Relaxed structures: Sn2Si11C

In Sn2Si11C, every Sn atom was replaced by Ge or Pb. Each began in the structure of Sn2Si11C, and the atoms and the lattice relaxed within its symmetry.

Sn2Si11C (Imm2), relaxed in PBEsol (VASP):
{"group": "Imm2", "cell": {"a": 3.791, "b": 3.856, "c": 38.476}, "sites": [["C", "2a", 0, 0, 0.6362], ["Si", "2a", 0, 0, 0.0781], ["Si", "2a", 0, 0, 0.5076], ["Si", "2a", 0, 0, 0.7811], ["Si", "2a", 0, 0, 0.9366], ["Si", "2b", 0, 0.5, 0.1124], ["Si", "2b", 0, 0.5, 0.2456], ["Si", "2b", 0, 0.5, 0.4014], ["Si", "2b", 0, 0.5, 0.5427], ["Si", "2b", 0, 0.5, 0.6587], ["Si", "2b", 0, 0.5, 0.8156], ["Si", "2b", 0, 0.5, 0.9718], ["Sn", "2a", 0, 0, 0.2034], ["Sn", "2a", 0, 0, 0.359]]}

Ge2Si11C (Imm2), relaxed in PBEsol (VASP):
{"group": "Imm2", "cell": {"a": 3.752, "b": 3.753, "c": 37.265}, "sites": [["C", "2b", 0, 0.5, 0.6419], ["Ge", "2b", 0, 0.5, 0.2053], ["Ge", "2b", 0, 0.5, 0.3559], ["Si", "2a", 0, 0, 0.1164], ["Si", "2a", 0, 0, 0.2434], ["Si", "2a", 0, 0, 0.3943], ["Si", "2a", 0, 0, 0.5427], ["Si", "2a", 0, 0, 0.6671], ["Si", "2a", 0, 0, 0.8174], ["Si", "2a", 0, 0, 0.9685], ["Si", "2b", 0, 0.5, 0.0796], ["Si", "2b", 0, 0.5, 0.5056], ["Si", "2b", 0, 0.5, 0.7804], ["Si", "2b", 0, 0.5, 0.9314]]}

Pb2Si11C (Imm2), relaxed in PBEsol (VASP):
{"group": "Imm2", "cell": {"a": 3.781, "b": 3.846, "c": 39.486}, "sites": [["C", "2a", 0, 0, 0.6339], ["Pb", "2a", 0, 0, 0.2018], ["Pb", "2a", 0, 0, 0.3605], ["Si", "2a", 0, 0, 0.0773], ["Si", "2a", 0, 0, 0.5085], ["Si", "2a", 0, 0, 0.781], ["Si", "2a", 0, 0, 0.939], ["Si", "2b", 0, 0.5, 0.1108], ["Si", "2b", 0, 0.5, 0.2468], ["Si", "2b", 0, 0.5, 0.405], ["Si", "2b", 0, 0.5, 0.5427], ["Si", "2b", 0, 0.5, 0.6546], ["Si", "2b", 0, 0.5, 0.8146], ["Si", "2b", 0, 0.5, 0.9736]]}

Ge2Si11C (Imm2), held on the lattice of Sn2Si11C, relaxed in r2SCAN (VASP):
{"group": "Imm2", "cell": {"a": 3.81, "b": 3.857, "c": 38.579}, "sites": [["C", "2a", 0, 0, 0.6417], ["Ge", "2a", 0, 0, 0.2065], ["Ge", "2a", 0, 0, 0.3563], ["Si", "2a", 0, 0, 0.0786], ["Si", "2a", 0, 0, 0.505], ["Si", "2a", 0, 0, 0.7813], ["Si", "2a", 0, 0, 0.9312], ["Si", "2b", 0, 0.5, 0.115], ["Si", "2b", 0, 0.5, 0.2443], ["Si", "2b", 0, 0.5, 0.3943], ["Si", "2b", 0, 0.5, 0.5417], ["Si", "2b", 0, 0.5, 0.6685], ["Si", "2b", 0, 0.5, 0.8178], ["Si", "2b", 0, 0.5, 0.9679]]}

Ge2Si11C (Imm2), held on the lattice of Sn2Si11C, relaxed in PBEsol (VASP):
{"group": "Imm2", "cell": {"a": 3.791, "b": 3.856, "c": 38.476}, "sites": [["C", "2a", 0, 0, 0.6417], ["Ge", "2a", 0, 0, 0.206], ["Ge", "2a", 0, 0, 0.3563], ["Si", "2a", 0, 0, 0.0792], ["Si", "2a", 0, 0, 0.5055], ["Si", "2a", 0, 0, 0.781], ["Si", "2a", 0, 0, 0.9315], ["Si", "2b", 0, 0.5, 0.1156], ["Si", "2b", 0, 0.5, 0.2437], ["Si", "2b", 0, 0.5, 0.3943], ["Si", "2b", 0, 0.5, 0.5422], ["Si", "2b", 0, 0.5, 0.6676], ["Si", "2b", 0, 0.5, 0.8175], ["Si", "2b", 0, 0.5, 0.9682]]}
